Relaxed structures: NiAuSn2

Films of NiAuSn2 were cut with (001), (010) or (100) faces. Each has the bulk's composition, and bare surfaces. Indices refer to the conventional cell of the ordered crystal (Pmmn). The in-plane lattice was held at the bulk's, and all atoms relaxed.

NiAuSn2 (Pmmn), relaxed in r2SCAN+rVV10:
{"group": "Pmmn", "origin": 2, "cell": {"a": 3.879, "b": 4.499, "c": 9.013}, "sites": [["Au", "2b", 0.25, 0.75, 0.6651], ["Ni", "2a", 0.25, 0.25, 0.8332], ["Sn", "2b", 0.25, 0.75, 0.3635], ["Sn", "2b", 0.25, 0.75, 0.9735]]}

The (001) surface of NiAuSn2 (Pmmn), 9.0 Å film, relaxed in r2SCAN:
8
Lattice="3.9191 0 0 0 4.5164 0 0 0 19.5793" pbc="T T F"
Sn 0 2.258 6.537
Au 1.96 0 6.82
Ni 1.96 2.258 8.276
Sn 1.96 0 9.621
Sn 0 2.258 9.958
Ni 0 0 11.303
Au 0 2.258 12.759
Sn 1.96 0 13.043

The (001) surface of NiAuSn2 (Pmmn), 9.0 Å film, relaxed in PBEsol:
8
Lattice="3.8602 0 0 0 4.5045 0 0 0 19.5793" pbc="T T F"
Sn 0 2.252 6.528
Au 1.93 0 6.803
Ni 1.93 2.252 8.275
Sn 1.93 0 9.584
Sn 0 2.252 9.996
Ni 0 0 11.304
Au 0 2.252 12.776
Sn 1.93 0 13.051

The (001) surface of NiAuSn2 (Pmmn), 9.0 Å film, relaxed in r2SCAN+rVV10:
8
Lattice="3.8782 0 0 0 4.499 0 0 0 19.5793" pbc="T T F"
Sn 0 2.25 6.523
Au 1.939 0 6.816
Ni 1.939 2.25 8.279
Sn 1.939 0 9.603
Sn 0 2.25 9.977
Ni 0 0 11.3
Au 0 2.25 12.763
Sn 1.939 0 13.056

The (010) surface of NiAuSn2 (Pmmn), 9.0 Å film, relaxed in r2SCAN:
16
Lattice="9.0283 0 0 0 3.9191 0 0 0 19.759" pbc="T T F"
Sn 8.598 0 6.325
Sn 3.07 0 6.538
Ni 1.283 1.96 6.466
Au 5.778 0 6.823
Sn 0.179 1.96 8.711
Au 2.996 1.96 8.661
Ni 7.537 0 8.798
Sn 5.764 1.96 8.964
Sn 3.264 0 10.795
Sn 8.849 0 11.048
Ni 1.491 1.96 10.961
Au 6.032 0 11.098
Au 3.25 1.96 12.936
Sn 5.958 1.96 13.221
Ni 7.745 0 13.293
Sn 0.43 1.96 13.434

The (010) surface of NiAuSn2 (Pmmn), 9.0 Å film, relaxed in PBEsol:
16
Lattice="9.0161 0 0 0 3.8602 0 0 0 19.759" pbc="T T F"
Sn 8.554 0 6.321
Sn 3.059 0 6.532
Ni 1.273 1.93 6.457
Au 5.755 0 6.845
Sn 0.187 1.93 8.709
Au 2.979 1.93 8.659
Ni 7.52 0 8.803
Sn 5.736 1.93 8.965
Sn 3.28 0 10.794
Ni 1.496 1.93 10.956
Au 6.037 0 11.1
Sn 8.829 0 11.05
Au 3.262 1.93 12.914
Sn 5.957 1.93 13.227
Ni 7.743 0 13.302
Sn 0.462 1.93 13.438

The (010) surface of NiAuSn2 (Pmmn), 9.0 Å film, relaxed in r2SCAN+rVV10:
16
Lattice="9.0129 0 0 0 3.8782 0 0 0 19.759" pbc="T T F"
Sn 8.559 0 6.325
Sn 3.065 0 6.53
Ni 1.273 1.939 6.455
Au 5.76 0 6.833
Sn 0.189 1.939 8.707
Au 2.99 1.939 8.66
Ni 7.523 0 8.802
Sn 5.747 1.939 8.97
Sn 3.265 0 10.789
Ni 1.49 1.939 10.957
Au 6.023 0 11.099
Sn 8.824 0 11.052
Au 3.253 1.939 12.926
Sn 5.948 1.939 13.229
Ni 7.74 0 13.304
Sn 0.454 1.939 13.434

The (100) surface of NiAuSn2 (Pmmn), 7.7 Å film, relaxed in r2SCAN+rVV10:
16
Lattice="4.499 0 0 0 9.0129 0 0 0 18.7848" pbc="T T F"
Sn 0 0.057 6.192
Ni 2.25 1.348 6.498
Au 0 2.764 6.736
Sn 0 5.464 6.852
Sn 2.25 3.168 8.362
Ni 0 7.516 8.389
Sn 2.25 8.748 8.377
Au 2.25 5.94 8.499
Au 0 3.073 10.286
Sn 0 0.265 10.408
Ni 2.25 1.497 10.396
Sn 0 5.845 10.423
Sn 2.25 3.548 11.933
Au 2.25 6.249 12.049
Ni 0 7.665 12.287
Sn 2.25 8.956 12.592
